Relaxed structures: TlI

In a sheet of TlI, every Tl atom was replaced by K, Rb or In. Each began in the structure of TlI, and the atoms and the in-plane lattice relaxed within its symmetry.

A sheet of TlI, relaxed in PBEsol (GPAW):
4
Lattice="4.8386 0 0 0 4.8386 0 0 0 16.6915" pbc="T T F"
Tl 2.419 1.21 6.65
I 0 3.629 6.804
I 2.419 1.21 9.887
Tl 0 3.629 10.041

A sheet of KI, relaxed in PBEsol (GPAW):
4
Lattice="4.8794 0 0 0 4.8794 0 0 0 16.3568" pbc="T T F"
I 0 3.66 6.362
K 2.44 1.22 6.517
K 0 3.66 9.84
I 2.44 1.22 9.995

A sheet of RbI, relaxed in PBEsol (GPAW):
4
Lattice="5.0919 0 0 0 5.0919 0 0 0 16.4979" pbc="T T F"
I 0 3.819 6.388
Rb 2.546 1.273 6.494
Rb 0 3.819 10.004
I 2.546 1.273 10.11

A sheet of InI, relaxed in PBEsol (GPAW):
4
Lattice="4.767 0 0 0 4.767 0 0 0 16.4536" pbc="T T F"
In 2.384 1.192 6.488
I 0 3.575 6.801
I 2.384 1.192 9.653
In 0 3.575 9.966

A sheet of KI, held on the lattice of TlI, relaxed in PBEsol (GPAW):
4
Lattice="4.8391 0 0 0 4.8391 0 0 0 16.6915" pbc="T T F"
I 0 3.629 6.522
K 2.42 1.21 6.683
K 0 3.629 10.008
I 2.42 1.21 10.169
